Relaxed structures: EuSrVO4

A uniaxial stress strained EuSrVO4 along [100]. Positive strain is tensile. The atoms and the rest of the lattice relaxed, so that the only stress is the imposed one.

EuSrVO4 (I4mm), -2% uniaxial strain along [100], spin-polarized, relaxed in PBEsol (VASP):
{"group": "Imm2", "cell": {"a": 3.705, "b": 3.798, "c": 12.463}, "sites": [["Eu", "2a", 0, 0, 0.6442], ["O", "2a", 0, 0, 0.1608], ["O", "2a", 0, 0, 0.8356], ["O", "2b", 0, 0.5, 0.0033], ["O", "2b", 0, 0.5, 0.5026], ["Sr", "2a", 0, 0, 0.3537], ["V", "2a", 0, 0, 0.9997]]}

EuSrVO4 (I4mm), -1% uniaxial strain along [100], spin-polarized, relaxed in PBEsol (VASP):
{"group": "Imm2", "cell": {"a": 3.743, "b": 3.789, "c": 12.427}, "sites": [["Eu", "2a", 0, 0, 0.644], ["O", "2a", 0, 0, 0.1608], ["O", "2a", 0, 0, 0.8355], ["O", "2b", 0, 0.5, 0.0031], ["O", "2b", 0, 0.5, 0.5028], ["Sr", "2a", 0, 0, 0.354], ["V", "2a", 0, 0, 0.9998]]}

EuSrVO4 (I4mm), +1% uniaxial strain along [100], spin-polarized, relaxed in PBEsol (VASP):
{"group": "Imm2", "cell": {"a": 3.773, "b": 3.818, "c": 12.356}, "sites": [["Eu", "2a", 0, 0, 0.3565], ["O", "2a", 0, 0, 0.1645], ["O", "2a", 0, 0, 0.8392], ["O", "2b", 0, 0.5, 0.4973], ["O", "2b", 0, 0.5, 0.9968], ["Sr", "2a", 0, 0, 0.6455], ["V", "2a", 0, 0, 0.0002]]}

EuSrVO4 (I4mm), +2% uniaxial strain along [100], spin-polarized, relaxed in PBEsol (VASP):
{"group": "Imm2", "cell": {"a": 3.765, "b": 3.856, "c": 12.321}, "sites": [["Eu", "2a", 0, 0, 0.3567], ["O", "2a", 0, 0, 0.1646], ["O", "2a", 0, 0, 0.8393], ["O", "2b", 0, 0.5, 0.4975], ["O", "2b", 0, 0.5, 0.9965], ["Sr", "2a", 0, 0, 0.6453], ["V", "2a", 0, 0, 0.0001]]}

EuSrVO4 (I4mm), +2% uniaxial strain along [100], other dimensions held, spin-polarized, relaxed in PBEsol (VASP):
{"group": "Imm2", "cell": {"a": 3.781, "b": 3.856, "c": 12.391}, "sites": [["Eu", "2a", 0, 0, 0.3568], ["O", "2a", 0, 0, 0.1643], ["O", "2a", 0, 0, 0.8396], ["O", "2b", 0, 0.5, 0.4973], ["O", "2b", 0, 0.5, 0.9966], ["Sr", "2a", 0, 0, 0.6454], ["V", "2a", 0, 0, 0.0001]]}
